Magnetic moments of Sr2InVO5 (Ima2)

The starting structure is that of Ba2In2O5 (Ima2), with the In on one of its sites replaced by V, and Ba replaced by Sr.

Method
VASP relaxed the atoms and the lattice in PBE+U, with PBE PAW potentials (O, V_pv, Sr_sv, In_d), a 520 eV cutoff, Gaussian smearing of 0.05 eV, U = 3.25 eV on V d and 4×4×4 k-points along the computed cell's own vectors. r2SCAN was run once at that geometry, with no U, from the same starting spins. The spins are collinear and spin–orbit coupling is left out, so no moment has an orbital part. An atom's moment is the part within a sphere round it, so the atoms' moments needn't add up to the cell's. In a test, such moments on V to Ni lay typically 0.2 to 0.4 μB from measured ordered moments. In a test, a search of spin orders like the one below ended with antiparallel spins for three in four known antiferromagnets, and with parallel ones for seven in eight ferromagnets.

Computing times, on virtual CPUs of a shared Intel Xeon server
Method | k-points | Work | Runs | Total CPU time
PBE+U (VASP) | 4×4×4 | 1 cell of 18 atoms, relaxed | 3 | 68 min
r2SCAN (VASP) | 4×4×4 | 1 cell of 18 atoms, fixed geometry | 1 | 55 min
A total includes any relaxation, mostly from another method's geometry, and further runs for band edges, spin states, other properties or references, whose cells and meshes can differ.

The PBE+U formation energy is against the pure elements, each relaxed by the same method but with no U on V. It includes the fitted corrections of Wang et al. (2021) that the Materials Project uses: −0.687 eV for each O and −1.700 eV for each V. In a test on known compounds, such values lay typically 0.05 eV per atom from measured enthalpies, and over 0.18 in one case of ten. It doesn't show whether the crystal is stable against other compounds.

Results
Property | Method and value
Net spin moment of the 18-atom cell | PBE+U gives 4.00 μB, r2SCAN gives 4.00 μB
Formation energy | PBE+U gives −2.631 eV/atom
Volume | PBE+U gives 15.46 Å³ per atom

In PBE+U the state given has parallel spins, and a gap at the computed k-points. Its spins started with sizes of 3 μB on V. The crystal was first relaxed from a start with parallel spins, and one other pattern of signs was then tried at that geometry. The first state is the one given. The other had antiparallel spins that cancel, and lay 10 meV per atom of V above it. An order that wasn't tried may lie lower. The relaxation kept the symmetry of the atoms and their starting spins. Any distortions of under 0.02 Å were then averaged out.

Structure
The crystal is orthorhombic (Ima2). Its 18-atom cell in JSON:
{"lattice_angstrom": [[0.0, 0.0, 5.8541], [0.0, 6.1183, 0.0], [-7.7674, 3.0591, 2.9271]], "species": ["O", "O", "O", "O", "O", "O", "O", "O", "O", "O", "V", "V", "Sr", "Sr", "Sr", "Sr", "In", "In"], "fractional": [[0.9026, 0.3949, 0.5], [0.4026, 0.6051, 0.5], [0.7046, 0.7218, 0.7083], [0.4128, 0.2782, 0.2917], [0.2046, 0.0699, 0.7083], [0.9128, 0.9301, 0.2917], [0.7537, 0.7389, 0.033], [0.7866, 0.2611, 0.967], [0.2866, 0.2719, 0.967], [0.2537, 0.7281, 0.033], [0.2354, 0.3225, 0.5], [0.7354, 0.6775, 0.5], [0.1243, 0.6373, 0.7779], [0.9021, 0.3627, 0.2221], [0.6243, 0.0849, 0.7779], [0.4021, 0.9151, 0.2221], [0.5245, 0.5, 0.0], [0.0245, 0.0, 0.0]]}

Spin moments in μB, in the same order of atoms:
PBE+U: 0.00 0.00 0.00 0.00 0.00 0.00 0.00 0.00 0.00 0.00 1.89 1.89 0.00 0.00 0.00 0.00 0.00 0.00
r2SCAN: 0.00 0.00 0.00 0.00 0.00 0.00 0.00 0.00 0.00 0.00 1.83 1.83 0.00 0.00 0.00 0.00 0.01 0.01